Trigonal K2PbHgCl6 from first principles

The starting structure is a calculated one from the Alexandria database (agm004940514).

Method
We optimised the atoms and lattice with plane-wave r2SCAN in our DFT code, keeping the symmetry. For comparison we relaxed it with the hybrid HSE06 (VASP) and PBEsol (our DFT code).

Computing times, on virtual CPUs of a shared AMD EPYC server
Method | k-points | One run
r2SCAN (our DFT code) | 4×4×4 | 86 s on 1 CPU
PBEsol (our DFT code) | 4×4×4 | 56 s on 1 CPU
LAK (VASP) | 4×4×4 | not given
DD-r2SCANH (VASP) | 2×2×2 | not given
HSE06 (VASP) | 2×2×2 | not given
One run is the wall time to compute the 10-atom cell from scratch, at fixed geometry with those k-points, plus any analysis of its bands, orbitals and charges, which differs between methods. One run of DD-r2SCANH (VASP) leaves out the run for its permittivity. Semilocal runs correct the energies, forces and stresses of HSE06 (VASP) for a coarse k-mesh, and a single run's time leaves them out.

Spin-orbit coupling is left out of the properties listed below, though the crystal holds Hg and Pb. The HSE06 k-mesh is coarse, which can put its gap about 0.05 eV off.

Structure
The crystal is trigonal (R3). Its primitive cell in POSCAR format:
K2PbHgCl6
1.0
3.7667 2.1747 6.2605
-3.7667 2.1747 6.2605
0 -4.3494 6.2605
Cl K Hg Pb
6 2 1 1
Direct
0.5415 0.9471 0.1396
0.9471 0.1396 0.5415
0.1396 0.5415 0.9471
0.4285 0.0621 0.6227
0.0621 0.6227 0.4285
0.6227 0.4285 0.0621
0.001 0.001 0.001
0.5009 0.5009 0.5009
0.281 0.281 0.281
0.7805 0.7805 0.7805

Stability
At 0 K, r2SCAN finds no imaginary vibration at the zone centre.

Properties
Band gap (eV): r2SCAN gives 2.20, HSE06 gives 2.81, PBEsol gives 1.73
Formation energy (eV/atom): r2SCAN gives −1.542, HSE06 gives −1.391, PBEsol gives −1.359
Volume per atom (Å³): r2SCAN gives 30.77, HSE06 gives 31.23, PBEsol gives 30.00
Mean static permittivity: r2SCAN gives 12.8, PBEsol gives 13.1
Bulk modulus (GPa): PBEsol gives 27
Harmonic-mean electron mass (m_e): r2SCAN gives 0.491, HSE06 gives 0.458, PBEsol gives 0.462

In r2SCAN the gap is indirect; the valence edge is mainly Cl p; the conduction edge is mainly Hg s and Cl p. The hybrid DD-r2SCANH in the program VASP disagrees on the band gap, giving 3.99 eV. VdW-DF2 in the program VASP disagrees on the harmonic-mean electron mass, giving 0.647 m_e.